Relaxed structures: Pt3Ag

A uniaxial stress strained Pt3Ag along [110]. Positive strain is tensile. The atoms and the rest of the lattice relaxed, so that the only stress is the imposed one.

Pt3Ag (Pm-3m), -1% uniaxial strain along [110], relaxed in optB86b-vdW (VASP):
{"group": "Cmmm", "cell": {"a": 5.562, "b": 5.619, "c": 4.0}, "sites": [["Ag", "2a", 0, 0, 0], ["Pt", "2b", 0, 0.5, 0], ["Pt", "4f", 0.25, 0.25, 0.5]]}

Pt3Ag (Pm-3m), -1% uniaxial strain along [110], relaxed in LAK (VASP):
{"group": "Cmmm", "cell": {"a": 5.675, "b": 5.736, "c": 4.08}, "sites": [["Ag", "2a", 0, 0, 0], ["Pt", "2b", 0, 0.5, 0], ["Pt", "4f", 0.25, 0.25, 0.5]]}

Pt3Ag (Pm-3m), -1% uniaxial strain along [110], relaxed in HSE06 (our DFT code):
{"group": "Cmmm", "cell": {"a": 5.544, "b": 5.605, "c": 3.985}, "sites": [["Ag", "2a", 0, 0, 0], ["Pt", "2b", 0, 0.5, 0], ["Pt", "4f", 0.25, 0.25, 0.5]]}

Pt3Ag (Pm-3m), -1% uniaxial strain along [110], relaxed in optB88-vdW (CP2K):
{"group": "Cmmm", "cell": {"a": 5.62, "b": 5.679, "c": 4.041}, "sites": [["Ag", "2a", 0, 0, 0], ["Pt", "2b", 0, 0.5, 0], ["Pt", "4f", 0.25, 0.25, 0.5]]}

Pt3Ag (Pm-3m), +1% uniaxial strain along [110], relaxed in optB86b-vdW (VASP):
{"group": "Cmmm", "cell": {"a": 5.615, "b": 5.674, "c": 3.945}, "sites": [["Ag", "2a", 0, 0, 0], ["Pt", "2b", 0, 0.5, 0], ["Pt", "4f", 0.25, 0.25, 0.5]]}

Pt3Ag (Pm-3m), +1% uniaxial strain along [110], relaxed in LAK (VASP):
{"group": "Cmmm", "cell": {"a": 5.728, "b": 5.789, "c": 4.026}, "sites": [["Ag", "2a", 0, 0, 0], ["Pt", "2b", 0, 0.5, 0], ["Pt", "4f", 0.25, 0.25, 0.5]]}

Pt3Ag (Pm-3m), +1% uniaxial strain along [110], relaxed in HSE06 (our DFT code):
{"group": "Cmmm", "cell": {"a": 5.6, "b": 5.656, "c": 3.931}, "sites": [["Ag", "2a", 0, 0, 0], ["Pt", "2b", 0, 0.5, 0], ["Pt", "4f", 0.25, 0.25, 0.5]]}

Pt3Ag (Pm-3m), +1% uniaxial strain along [110], relaxed in optB88-vdW (CP2K):
{"group": "Cmmm", "cell": {"a": 5.672, "b": 5.733, "c": 3.987}, "sites": [["Ag", "2a", 0, 0, 0], ["Pt", "2b", 0, 0.5, 0], ["Pt", "4f", 0.25, 0.25, 0.5]]}

Pt3Ag (Pm-3m), +2% uniaxial strain along [110], relaxed in r2SCAN (our DFT code):
{"group": "Cmmm", "cell": {"a": 5.603, "b": 5.725, "c": 3.917}, "sites": [["Ag", "2a", 0, 0, 0], ["Pt", "2b", 0, 0.5, 0], ["Pt", "4f", 0.25, 0.25, 0.5]]}

Pt3Ag (Pm-3m), +2% uniaxial strain along [110], relaxed in PBEsol (our DFT code):
{"group": "Cmmm", "cell": {"a": 5.565, "b": 5.684, "c": 3.887}, "sites": [["Ag", "2a", 0, 0, 0], ["Pt", "2b", 0, 0.5, 0], ["Pt", "4f", 0.25, 0.25, 0.5]]}

Pt3Ag (Pm-3m), +2% uniaxial strain along [110], relaxed in optB86b-vdW (VASP):
{"group": "Cmmm", "cell": {"a": 5.612, "b": 5.73, "c": 3.918}, "sites": [["Ag", "2a", 0, 0, 0], ["Pt", "2b", 0, 0.5, 0], ["Pt", "4f", 0.25, 0.25, 0.5]]}

Pt3Ag (Pm-3m), +2% uniaxial strain along [110], relaxed in LAK (VASP):
{"group": "Cmmm", "cell": {"a": 5.724, "b": 5.847, "c": 3.998}, "sites": [["Ag", "2a", 0, 0, 0], ["Pt", "2b", 0, 0.5, 0], ["Pt", "4f", 0.25, 0.25, 0.5]]}

Pt3Ag (Pm-3m), +2% uniaxial strain along [110], relaxed in HSE06 (our DFT code):
{"group": "Cmmm", "cell": {"a": 5.597, "b": 5.712, "c": 3.902}, "sites": [["Ag", "2a", 0, 0, 0], ["Pt", "2b", 0, 0.5, 0], ["Pt", "4f", 0.25, 0.25, 0.5]]}

Pt3Ag (Pm-3m), +2% uniaxial strain along [110], relaxed in optB88-vdW (CP2K):
{"group": "Cmmm", "cell": {"a": 5.669, "b": 5.79, "c": 3.96}, "sites": [["Ag", "2a", 0, 0, 0], ["Pt", "2b", 0, 0.5, 0], ["Pt", "4f", 0.25, 0.25, 0.5]]}

Pt3Ag (Pm-3m), +2% uniaxial strain along [110], other dimensions held, relaxed in r2SCAN (our DFT code):
{"group": "Cmmm", "cell": {"a": 5.612, "b": 5.725, "c": 3.969}, "sites": [["Ag", "2a", 0, 0, 0], ["Pt", "2b", 0, 0.5, 0], ["Pt", "4f", 0.25, 0.25, 0.5]]}

Pt3Ag (Pm-3m), +2% uniaxial strain along [110], other dimensions held, relaxed in PBEsol (our DFT code):
{"group": "Cmmm", "cell": {"a": 5.572, "b": 5.684, "c": 3.94}, "sites": [["Ag", "2a", 0, 0, 0], ["Pt", "2b", 0, 0.5, 0], ["Pt", "4f", 0.25, 0.25, 0.5]]}

Pt3Ag (Pm-3m), +2% uniaxial strain along [110], other dimensions held, relaxed in optB86b-vdW (VASP):
{"group": "Cmmm", "cell": {"a": 5.618, "b": 5.73, "c": 3.972}, "sites": [["Ag", "2a", 0, 0, 0], ["Pt", "2b", 0, 0.5, 0], ["Pt", "4f", 0.25, 0.25, 0.5]]}

Pt3Ag (Pm-3m), +2% uniaxial strain along [110], other dimensions held, relaxed in LAK (VASP):
{"group": "Cmmm", "cell": {"a": 5.732, "b": 5.847, "c": 4.053}, "sites": [["Ag", "2a", 0, 0, 0], ["Pt", "2b", 0, 0.5, 0], ["Pt", "4f", 0.25, 0.25, 0.5]]}

Pt3Ag (Pm-3m), +2% uniaxial strain along [110], other dimensions held, relaxed in HSE06 (our DFT code):
{"group": "Cmmm", "cell": {"a": 5.6, "b": 5.712, "c": 3.96}, "sites": [["Ag", "2a", 0, 0, 0], ["Pt", "2b", 0, 0.5, 0], ["Pt", "4f", 0.25, 0.25, 0.5]]}

Pt3Ag (Pm-3m), +2% uniaxial strain along [110], other dimensions held, relaxed in optB88-vdW (CP2K):
{"group": "Cmmm", "cell": {"a": 5.676, "b": 5.79, "c": 4.014}, "sites": [["Ag", "2a", 0, 0, 0], ["Pt", "2b", 0, 0.5, 0], ["Pt", "4f", 0.25, 0.25, 0.5]]}
